Relaxed structures: CaRh2O6

One point defect at a time was put into CaRh2O6: Rh vacancy; Rh interstitial. The perfect cell has 27 atoms. Its lattice was held, and the atoms relaxed.

CaRh2O6 (P-31m), spin-polarized, relaxed in r2SCAN:
{"group": "P-31m", "cell": {"a": 5.154, "c": 4.939}, "sites": [["Ca", "1a", 0, 0, 0], ["O", "6k", 0, 0.3652, 0.2879], ["Rh", "2d", "1/3", "2/3", 0.5]]}

A neutral Rh vacancy in CaRh2O6 (P-31m), 27-atom cell, spin-polarized, relaxed in r2SCAN (doubtful):
{"group": "R32", "cell": {"a": 8.927, "c": 14.818}, "sites": [["Ca", "9d", 0, 0.6622, 0], ["O", "18f", 0.082, 0.2079, 0.2403], ["O", "18f", 0.0928, 0.2342, 0.5758], ["O", "18f", 0.093, 0.2098, 0.9003], ["Rh", "6c", 0, 0, 0.1665], ["Rh", "9e", 0, 0.3202, 0.5]]}

A neutral Rh vacancy in CaRh2O6 (P-31m), 27-atom cell, spin-polarized, relaxed in PBEsol (doubtful):
{"group": "R32", "cell": {"a": 8.937, "c": 14.465}, "sites": [["Ca", "9d", 0, 0.6681, 0], ["O", "18f", 0.0785, 0.2264, 0.5836], ["O", "18f", 0.0894, 0.2124, 0.9004], ["O", "18f", 0.0896, 0.213, 0.237], ["Rh", "6c", 0, 0, 0.1671], ["Rh", "9e", 0, 0.3161, 0.5]]}

A neutral Rh interstitial in CaRh2O6 (P-31m), 27-atom cell, spin-polarized, relaxed in r2SCAN:
{"group": "R32", "cell": {"a": 8.927, "c": 14.818}, "sites": [["Ca", "9e", 0, 0.6501, 0.5], ["O", "18f", 0.0775, 0.2112, 0.7434], ["O", "18f", 0.0894, 0.2139, 0.0704], ["O", "18f", 0.0968, 0.8948, 0.4079], ["Rh", "3a", 0, 0, 0], ["Rh", "3b", 0, 0, 0.5], ["Rh", "6c", 0, 0, 0.322], ["Rh", "9d", 0, 0.3343, 0]]}

A neutral Rh interstitial in CaRh2O6 (P-31m), 27-atom cell, spin-polarized, relaxed in PBEsol (doubtful):
{"group": "R32", "cell": {"a": 8.937, "c": 14.465}, "sites": [["Ca", "9e", 0, 0.6495, 0.5], ["O", "18f", 0.0717, 0.2099, 0.7463], ["O", "18f", 0.0847, 0.212, 0.072], ["O", "18f", 0.0964, 0.8938, 0.407], ["Rh", "3a", 0, 0, 0], ["Rh", "3b", 0, 0, 0.5], ["Rh", "6c", 0, 0, 0.3197], ["Rh", "9d", 0, 0.3333, 0]]}
